Computed properties of Mg4ZnCdSe6 (P1)

Mg4ZnCdSe6 was derived from Mg2CdSe3 (Cc) by replacing 50% of the Cd by Zn in an ordered pattern.

How was it computed?
The geometry is from PBEsol (our DFT code, 420 eV cutoff). Single-point runs followed with the hybrid HSE06 (VASP). Values from the machine-learned potential MACE-MPA-0+D3(BJ) follow a separate relaxation.

Computing times, on virtual CPUs of a shared AMD EPYC server
Method | k-points | One run
PBEsol (our DFT code) | 5×5×4 | 2.6 min on 1 CPU
r2SCAN (our DFT code) | 5×5×4 | 2.5 min on 2 CPUs
HSE06 (VASP) | 3×3×2 | not given
MACE-MPA-0+D3(BJ) | n/a | under 1 s on 1 CPU
One run is the wall time to compute the 12-atom cell from scratch, at fixed geometry with those k-points, plus any analysis of its bands, orbitals and charges, which differs between methods.

Where are the atoms?
The crystal is triclinic, P1 (No. 1), with a = 7.234 Å, b = 7.236 Å, c = 7.244 Å, α = 80.4°, β = 70.5°, γ = 60.0°. Its sites are Mg (0.084, 0.833, 0.001), (0.917, 0.166, 0.498), (0.251, 0.494, 0.499), (0.748, 0.500, 0.001); Se (0.699, 0.846, 0.114), (0.536, 0.173, 0.642), (0.877, 0.495, 0.627), (0.375, 0.488, 0.123), (0.053, 0.167, 0.121), (0.200, 0.830, 0.626); Zn (0.414, 0.169, 0.002); Cd (0.579, 0.839, 0.500).

What is known of its stability?
At 0 K, PBEsol finds no imaginary vibration at the zone centre.

What does the calculation predict?
Property | PBEsol | HSE06 | MACE-MPA-0+D3(BJ)
Band gap (eV) | 1.90 | 3.04 | n/a
Formation energy (eV/atom) | −1.007 | n/a | −1.037
Volume per atom (Å³) | 25.80 | n/a | 25.96
Mean static permittivity | 8.2 | n/a | n/a
Bulk modulus (GPa) | 50 | n/a | 51

In PBEsol the gap is direct; the valence edge is mainly Se p; the conduction edge is mainly Mg s and Se s. The hybrid DD-r2SCANH in the program VASP has no result, as it needs a permittivity, and no sound one was reached.